Relaxed structures: AuAg4Zn4

In AuAg4Zn4, every Au atom was replaced by Li, Cu or Pd. Each began in the structure of AuAg4Zn4, and the atoms and the lattice relaxed within its symmetry.

AuAg4Zn4 (I4/mmm), relaxed in r2SCAN (our DFT code):
{"group": "I4/mmm", "cell": {"a": 8.787, "c": 3.689}, "sites": [["Ag", "8i", 0, 0.3261, 0], ["Au", "2a", 0, 0, 0], ["Zn", "8h", 0.1673, 0.1673, 0.5]]}

AuAg4Zn4 (I4/mmm), relaxed in optB86b-vdW (VASP):
{"group": "I4/mmm", "cell": {"a": 8.772, "c": 3.723}, "sites": [["Ag", "8i", 0, 0.3269, 0], ["Au", "2a", 0, 0, 0], ["Zn", "8h", 0.1676, 0.1676, 0.5]]}

AuAg4Zn4 (I4/mmm), relaxed in r2SCAN+D3(BJ)-ATM+SOC (our DFT code):
{"group": "I4/mmm", "cell": {"a": 8.734, "c": 3.681}, "sites": [["Ag", "8i", 0, 0.3261, 0], ["Au", "2a", 0, 0, 0], ["Zn", "8h", 0.167, 0.167, 0.5]]}

AuAg4Zn4 (I4/mmm), relaxed in mBEEF (VASP):
{"group": "I4/mmm", "cell": {"a": 8.715, "c": 3.744}, "sites": [["Ag", "8i", 0, 0.3259, 0], ["Au", "2a", 0, 0, 0], ["Zn", "8h", 0.168, 0.168, 0.5]]}

AuAg4Zn4 (I4/mmm), relaxed in HSE06 (our DFT code):
{"group": "I4/mmm", "cell": {"a": 8.839, "c": 3.753}, "sites": [["Ag", "8i", 0, 0.3266, 0], ["Au", "2a", 0, 0, 0], ["Zn", "8h", 0.1659, 0.1659, 0.5]]}

AuAg4Zn4 (I4/mmm), relaxed in HISS (our DFT code):
{"group": "I4/mmm", "cell": {"a": 8.834, "c": 3.732}, "sites": [["Ag", "8i", 0, 0.3264, 0], ["Au", "2a", 0, 0, 0], ["Zn", "8h", 0.1659, 0.1659, 0.5]]}

AuAg4Zn4 (I4/mmm), relaxed in LDA (SIESTA) (doubtful: it relaxed to a cell whose proportions differ from the given one's by over 8%):
{"group": "I4/mmm", "cell": {"a": 8.953, "c": 3.284}, "sites": [["Ag", "8i", 0, 0.3241, 0], ["Au", "2a", 0, 0, 0], ["Zn", "8h", 0.1699, 0.1699, 0.5]]}

LiAg4Zn4 (I4/mmm), relaxed in PBEsol (our DFT code):
{"group": "I4/mmm", "cell": {"a": 8.214, "c": 3.989}, "sites": [["Ag", "8i", 0, 0.3209, 0], ["Li", "2a", 0, 0, 0], ["Zn", "8h", 0.1649, 0.1649, 0.5]]}

LiAg4Zn4 (I4/mmm), relaxed in HSE06 (our DFT code):
{"group": "I4/mmm", "cell": {"a": 8.394, "c": 4.057}, "sites": [["Ag", "8i", 0, 0.321, 0], ["Li", "2a", 0, 0, 0], ["Zn", "8h", 0.1654, 0.1654, 0.5]]}

LiAg4Zn4 (I4/mmm), relaxed in HISS (our DFT code):
{"group": "I4/mmm", "cell": {"a": 8.37, "c": 4.059}, "sites": [["Ag", "8i", 0, 0.3209, 0], ["Li", "2a", 0, 0, 0], ["Zn", "8h", 0.1656, 0.1656, 0.5]]}

CuAg4Zn4 (I4/mmm), relaxed in PBEsol (our DFT code):
{"group": "I4/mmm", "cell": {"a": 8.271, "c": 3.887}, "sites": [["Ag", "8i", 0, 0.3217, 0], ["Cu", "2a", 0, 0, 0], ["Zn", "8h", 0.1609, 0.1609, 0.5]]}

CuAg4Zn4 (I4/mmm), relaxed in HSE06 (our DFT code):
{"group": "I4/mmm", "cell": {"a": 8.438, "c": 3.959}, "sites": [["Ag", "8i", 0, 0.322, 0], ["Cu", "2a", 0, 0, 0], ["Zn", "8h", 0.1614, 0.1614, 0.5]]}

CuAg4Zn4 (I4/mmm), relaxed in HISS (our DFT code):
{"group": "I4/mmm", "cell": {"a": 8.414, "c": 3.956}, "sites": [["Ag", "8i", 0, 0.3219, 0], ["Cu", "2a", 0, 0, 0], ["Zn", "8h", 0.1613, 0.1613, 0.5]]}

CuAg4Zn4 (I4/mmm), relaxed in LDA (SIESTA):
{"group": "I4/mmm", "cell": {"a": 8.133, "c": 3.811}, "sites": [["Ag", "8i", 0, 0.3217, 0], ["Cu", "2a", 0, 0, 0], ["Zn", "8h", 0.1614, 0.1614, 0.5]]}

PdAg4Zn4 (I4/mmm), relaxed in PBEsol (our DFT code):
{"group": "I4/mmm", "cell": {"a": 8.573, "c": 3.696}, "sites": [["Ag", "8i", 0, 0.3254, 0], ["Pd", "2a", 0, 0, 0], ["Zn", "8h", 0.1631, 0.1631, 0.5]]}

PdAg4Zn4 (I4/mmm), relaxed in optB86b-vdW (VASP):
{"group": "I4/mmm", "cell": {"a": 8.621, "c": 3.764}, "sites": [["Ag", "8i", 0, 0.326, 0], ["Pd", "2a", 0, 0, 0], ["Zn", "8h", 0.1629, 0.1629, 0.5]]}

PdAg4Zn4 (I4/mmm), relaxed in r2SCAN+D3(BJ)-ATM+SOC (our DFT code):
{"group": "I4/mmm", "cell": {"a": 8.614, "c": 3.704}, "sites": [["Ag", "8i", 0, 0.3251, 0], ["Pd", "2a", 0, 0, 0], ["Zn", "8h", 0.1631, 0.1631, 0.5]]}

PdAg4Zn4 (I4/mmm), relaxed in mBEEF (VASP):
{"group": "I4/mmm", "cell": {"a": 8.782, "c": 3.635}, "sites": [["Ag", "8i", 0, 0.3245, 0], ["Pd", "2a", 0, 0, 0], ["Zn", "8h", 0.1614, 0.1614, 0.5]]}

PdAg4Zn4 (I4/mmm), relaxed in HSE06 (our DFT code):
{"group": "I4/mmm", "cell": {"a": 8.738, "c": 3.752}, "sites": [["Ag", "8i", 0, 0.3255, 0], ["Pd", "2a", 0, 0, 0], ["Zn", "8h", 0.1618, 0.1618, 0.5]]}

PdAg4Zn4 (I4/mmm), relaxed in HISS (our DFT code):
{"group": "I4/mmm", "cell": {"a": 8.73, "c": 3.738}, "sites": [["Ag", "8i", 0, 0.3254, 0], ["Pd", "2a", 0, 0, 0], ["Zn", "8h", 0.1619, 0.1619, 0.5]]}

CuAg4Zn4 (I4/mmm), held on the lattice of AuAg4Zn4, relaxed in r2SCAN (our DFT code):
{"group": "I4/mmm", "cell": {"a": 8.786, "c": 3.689}, "sites": [["Ag", "8i", 0, 0.3205, 0], ["Cu", "2a", 0, 0, 0], ["Zn", "8h", 0.1598, 0.1598, 0.5]]}

CuAg4Zn4 (I4/mmm), held on the lattice of AuAg4Zn4, relaxed in PBEsol (our DFT code):
{"group": "I4/mmm", "cell": {"a": 8.707, "c": 3.665}, "sites": [["Ag", "8i", 0, 0.3211, 0], ["Cu", "2a", 0, 0, 0], ["Zn", "8h", 0.1605, 0.1605, 0.5]]}

CuAg4Zn4 (I4/mmm), held on the lattice of AuAg4Zn4, relaxed in HSE06 (our DFT code):
{"group": "I4/mmm", "cell": {"a": 8.839, "c": 3.753}, "sites": [["Ag", "8i", 0, 0.3214, 0], ["Cu", "2a", 0, 0, 0], ["Zn", "8h", 0.161, 0.161, 0.5]]}

CuAg4Zn4 (I4/mmm), held on the lattice of AuAg4Zn4, relaxed in HISS (our DFT code):
{"group": "I4/mmm", "cell": {"a": 8.831, "c": 3.734}, "sites": [["Ag", "8i", 0, 0.3214, 0], ["Cu", "2a", 0, 0, 0], ["Zn", "8h", 0.161, 0.161, 0.5]]}

CuAg4Zn4 (I4/mmm), held on the lattice of AuAg4Zn4, relaxed in LDA (SIESTA) (doubtful: it relaxed to a cell whose proportions differ from the given one's by over 8%):
{"group": "I4/mmm", "cell": {"a": 8.954, "c": 3.283}, "sites": [["Ag", "8i", 0, 0.3215, 0], ["Cu", "2a", 0, 0, 0], ["Zn", "8h", 0.1612, 0.1612, 0.5]]}
